Relaxed structures: PrMnCo

Biaxial strain was applied to PrMnCo in the (001) plane. Positive strain is tensile. Indices refer to the conventional cell of the ordered crystal (Ima2). The atoms and the rest of the lattice relaxed, so that the only stress is the imposed one.

PrMnCo (Ima2), -2.4% biaxial strain in the (001) plane, spin-polarized, relaxed in PBE (VASP):
{"group": "Cm", "cell": {"a": 8.745, "b": 5.211, "c": 5.007, "beta": 124.92}, "sites": [["Co", "4b", 0.25, 0.25, 0.0015], ["Mn", "2a", 0.0015, 0, 0.506], ["Mn", "2a", 0.4984, 0.5, 0.003], ["Pr", "2a", 0.1189, 0.5, 0.3628], ["Pr", "2a", 0.3811, 0, 0.6251]]}

PrMnCo (Ima2), -1.2% biaxial strain in the (001) plane, spin-polarized, relaxed in PBE (VASP):
{"group": "Cm", "cell": {"a": 8.775, "b": 5.275, "c": 4.933, "beta": 124.19}, "sites": [["Co", "4b", 0.2501, 0.2501, 0.9989], ["Mn", "2a", 0.0013, 0, 0.9972], ["Mn", "2a", 0.4984, 0.5, 0.4941], ["Pr", "2a", 0.1203, 0.5, 0.3757], ["Pr", "2a", 0.3798, 0, 0.6352]]}

PrMnCo (Ima2), +2.4% biaxial strain in the (001) plane, other dimensions held, spin-polarized, relaxed in PBE (VASP):
{"group": "Cm", "cell": {"a": 8.957, "b": 5.468, "c": 4.863, "beta": 122.88}, "sites": [["Co", "4b", 0.2511, 0.2485, 0.9998], ["Mn", "2a", 0.0004, 0, 0.9992], ["Mn", "2a", 0.4995, 0.5, 0.4991], ["Pr", "2a", 0.1204, 0.5, 0.3709], ["Pr", "2a", 0.3775, 0, 0.6311]]}
